Crystal record: WCu2Co (R-3m)

WCu2Co was modelled from WMo2Co (R-3m; itself made from Mo by substitution) by replacing Mo by Cu.

How was it computed?
The geometry is from r2SCAN (VASP, 500 eV cutoff) under symmetry constraints. Values from PBEsol (Quantum ESPRESSO) and the machine-learned potential PET-OMat-S follow a separate relaxation.

Computing times, on virtual CPUs of a shared Intel Xeon server
Method | k-points | One run
r2SCAN (VASP) | 15×15×15 | not given
PBEsol (Quantum ESPRESSO) | 15×15×15 | 5.1 min on 16 CPUs
PET-OMat-S | n/a | under 1 s on 1 CPU
PBEsol+DMFT (w2dynamics) | 14×14×14 | not given
One run is the wall time to compute the 4-atom cell from scratch, at fixed geometry with those k-points, plus any analysis of its bands, orbitals and charges, which differs between methods. DMFT's k-points and times are for primitive cells, which can have fewer atoms, and one run covers its bands and all the iterations of its loop.

r2SCAN tends to overstate a metal's moments. The Fermi velocity is from interpolated bands, which at times puts it 10 to 20% too low. The density of states is a broadened average over interpolated bands, and can be 20% or more from the value at the Fermi level itself. The spins were started parallel, and another order may lie lower.

Where are the atoms?
data_WCu2Co
_symmetry_space_group_name_H-M 'R-3m'
_symmetry_Int_Tables_number 166
_cell_length_a 2.628
_cell_length_b 2.628
_cell_length_c 25.974
_cell_angle_alpha 90
_cell_angle_beta 90
_cell_angle_gamma 120
loop_
_atom_site_label
_atom_site_fract_x
_atom_site_fract_y
_atom_site_fract_z
Co1 0 0 0
Cu1 0 0 0.2543
W1 0 0 0.5

What is known of its stability?
At 0 K, PET-OMat-S finds almost no stiffness against one strain. In r2SCAN it is unstable against its elements.

What does the calculation predict?
Formation energy (eV/atom): r2SCAN gives 0.366, PBEsol gives 0.355, PET-OMat-S gives 0.338
Spin moment per atom (μB): r2SCAN gives 0.44, PBEsol gives 0.40
Volume per atom (Å³): r2SCAN gives 12.94, PBEsol gives 12.57, PET-OMat-S gives 13.11
Density of states at E_F (states/eV per atom): r2SCAN gives 0.65, PBEsol gives 0.85
Mean Fermi velocity (10⁵ m/s): r2SCAN gives 4.6, PBEsol gives 3.5

It has no band gap in r2SCAN, and the states at the Fermi level are mainly Co d and W d. Dynamical mean-field theory (PBEsol+DMFT in w2dynamics; U = 7.3 eV and J = 0.88 eV on Co d) describes the paramagnet at 600 K. Such results depend on U and J. The paramagnet is a metal whose quasiparticles are damped, so its mass enhancement is rough. It has a mass enhancement of 2.9 and unscreened d moments of up to 1.1 μB.